Relaxed structures: SiC

In SiC, one Si atom in 16 (site 2 of 2) was replaced by Na or Rh. All runs used one cell of 32 atoms, in which the atoms and the lattice relaxed.

SiC (P63mc), relaxed in r2SCAN-L (VASP):
{"group": "P6_3mc", "cell": {"a": 3.076, "c": 10.078}, "sites": [["C", "2a", 0, 0, 0.3126], ["C", "2b", "1/3", "2/3", 0.562], ["Si", "2a", 0, 0, 0.4999], ["Si", "2b", "1/3", "2/3", 0.75]]}

Na substituting for Si (site 2 of 2) in SiC (P63mc), 1 in 16, spin-polarized, relaxed in r2SCAN (our DFT code):
{"group": "P3m1", "cell": {"a": 6.194, "c": 10.23}, "sites": [["C", "1a", 0, 0, 0.5397], ["C", "1b", "1/3", "2/3", 0.3114], ["C", "1b", "1/3", "2/3", 0.8114], ["C", "1c", "2/3", "1/3", 0.072], ["C", "3d", 0.1669, 0.3337, 0.0611], ["C", "3d", 0.3353, 0.1676, 0.3105], ["C", "3d", 0.3942, 0.1971, 0.8242], ["C", "3d", 0.5, 0, 0.5595], ["Na", "1a", 0, 0, 0.7565], ["Si", "1b", "1/3", "2/3", 0.4977], ["Si", "1b", "1/3", "2/3", 0.999], ["Si", "1c", "2/3", "1/3", 0.2528], ["Si", "3d", 0.0039, 0.5019, 0.7441], ["Si", "3d", 0.1664, 0.3329, 0.25], ["Si", "3d", 0.3288, 0.1644, 0.4971], ["Si", "3d", 0.34, 0.17, 0.0053]]}

Na substituting for Si (site 2 of 2) in SiC (P63mc), 1 in 16, spin-polarized, relaxed in PBEsol (our DFT code):
{"group": "P3m1", "cell": {"a": 6.19, "c": 10.235}, "sites": [["C", "1a", 0, 0, 0.539], ["C", "1b", "1/3", "2/3", 0.3115], ["C", "1b", "1/3", "2/3", 0.8116], ["C", "1c", "2/3", "1/3", 0.0724], ["C", "3d", 0.1669, 0.3338, 0.0614], ["C", "3d", 0.3352, 0.1676, 0.3105], ["C", "3d", 0.3951, 0.1976, 0.8247], ["C", "3d", 0.5, 0, 0.5594], ["Na", "1a", 0, 0, 0.7554], ["Si", "1b", "1/3", "2/3", 0.4976], ["Si", "1b", "1/3", "2/3", 0.9992], ["Si", "1c", "2/3", "1/3", 0.2528], ["Si", "3d", 0.0043, 0.5022, 0.7439], ["Si", "3d", 0.1665, 0.333, 0.25], ["Si", "3d", 0.3295, 0.1648, 0.4969], ["Si", "3d", 0.3398, 0.1699, 0.0054]]}

Rh substituting for Si (site 2 of 2) in SiC (P63mc), 1 in 16, spin-polarized, relaxed in r2SCAN (our DFT code):
{"group": "P3m1", "cell": {"a": 6.19, "c": 10.122}, "sites": [["C", "1a", 0, 0, 0.5524], ["C", "1b", "1/3", "2/3", 0.3124], ["C", "1b", "1/3", "2/3", 0.8122], ["C", "1c", "2/3", "1/3", 0.0652], ["C", "3d", 0.1669, 0.3338, 0.0619], ["C", "3d", 0.3335, 0.1667, 0.312], ["C", "3d", 0.353, 0.1765, 0.8157], ["C", "3d", 0.5001, 0.0001, 0.5611], ["Rh", "1a", 0, 0, 0.7531], ["Si", "1b", "1/3", "2/3", 0.4993], ["Si", "1b", "1/3", "2/3", 0.9993], ["Si", "1c", "2/3", "1/3", 0.2512], ["Si", "3d", 0.0021, 0.501, 0.7482], ["Si", "3d", 0.1668, 0.3336, 0.25], ["Si", "3d", 0.335, 0.1675, 0.0021], ["Si", "3d", 0.3351, 0.1675, 0.4993]]}

Rh substituting for Si (site 2 of 2) in SiC (P63mc), 1 in 16, spin-polarized, relaxed in PBEsol (our DFT code):
{"group": "P3m1", "cell": {"a": 6.186, "c": 10.118}, "sites": [["C", "1a", 0, 0, 0.5531], ["C", "1b", "1/3", "2/3", 0.3125], ["C", "1b", "1/3", "2/3", 0.8123], ["C", "1c", "2/3", "1/3", 0.0649], ["C", "3d", 0.167, 0.3339, 0.0621], ["C", "3d", 0.3334, 0.1667, 0.312], ["C", "3d", 0.3509, 0.1754, 0.8154], ["C", "3d", 0.5, 0.0001, 0.561], ["Rh", "1a", 0, 0, 0.753], ["Si", "1b", "1/3", "2/3", 0.4993], ["Si", "1b", "1/3", "2/3", 0.9994], ["Si", "1c", "2/3", "1/3", 0.2512], ["Si", "3d", 0.0026, 0.5013, 0.748], ["Si", "3d", 0.1668, 0.3337, 0.25], ["Si", "3d", 0.3344, 0.1672, 0.0021], ["Si", "3d", 0.3349, 0.1675, 0.4995]]}
